Crystal record: LaTiSi3 (P63/mmc)

LaTiSi3 was modelled from LaTaSi3 (P63/mmc) by replacing Ta by Ti.

How was it computed?
r2SCAN: meta-GGA DFT (our DFT code), gave the structure
PBEsol: plane-wave DFT (our DFT code), relaxed for itself
PET-OMAD-S: machine-learned potential, relaxed for itself

Computing times, on virtual CPUs of a shared AMD EPYC server
Method | k-points | One run
r2SCAN (our DFT code) | 6×6×5 | 30 s on 1 CPU
PBEsol (our DFT code) | 6×6×5 | 22 s on 1 CPU
TPSS (Quantum ESPRESSO) | 6×6×5 | not given
v2-sregTM (VASP) | 6×6×5 | not given
HSE06 (our DFT code) | 6×6×5 | 50 s on 4 CPUs
PET-OMAD-S | n/a | under 1 s on 1 CPU
PBEsol+DMFT (w2dynamics) | 6×6×6 | not given
One run is the wall time to compute the 10-atom cell from scratch, at fixed geometry with those k-points, plus any analysis of its bands, orbitals and charges, which differs between methods. DMFT's k-points and times are for primitive cells, which can have fewer atoms, and one run covers its bands and all the iterations of its loop.

The resistivity is only the part that phonons cause in a perfect, ordered crystal, by the Boltzmann equation with harmonic phonons and no thermal expansion. In tests, half of 74 compounds measured 1.1 to 2 times r2SCAN's value, or 1.2 to 2.1 times PBEsol's, in part from their defects. A quarter measured more, carbides often several times as much, and a few about a third less than was computed. The mean over directions is the inverse of the mean conductivity, and is near a polycrystal's value.

Where are the atoms?
{"space_group": "P63/mmc (No. 194)", "abc_angstrom": [6.153, 6.153, 5.891], "angles": [90, 90, 120], "sites": [["Si", "6h", 0.2021, 0.4041, 0.25], ["La", "2d", 0.6667, 0.3333, 0.25], ["Ti", "2a", 0, 0, 0]]}

What does the calculation predict?
Method | Formation energy (eV/atom) | Volume per atom (Å³) | Resistivity from phonons at 300 K (mean over directions), in μΩ cm | Bulk modulus (GPa)
r2SCAN | −0.721 | 19.32 | 23.8 | n/a
PBEsol | −0.752 | 18.65 | 26.1 | 109
PET-OMAD-S | −0.684 | 18.49 | n/a | 104

It has no band gap in r2SCAN. It has none in HSE06 either. Dynamical mean-field theory (PBEsol+DMFT in w2dynamics; U = 3.7 eV and J = 0.57 eV on Ti d; no 4f states) describes the paramagnet at 600 K. Such results depend on U and J. The paramagnet is a Fermi liquid. It has a mass enhancement of 1.1 and no large unscreened d moment.

What is known of its stability?
At 0 K, r2SCAN finds no imaginary vibration in a supercell of 80 atoms.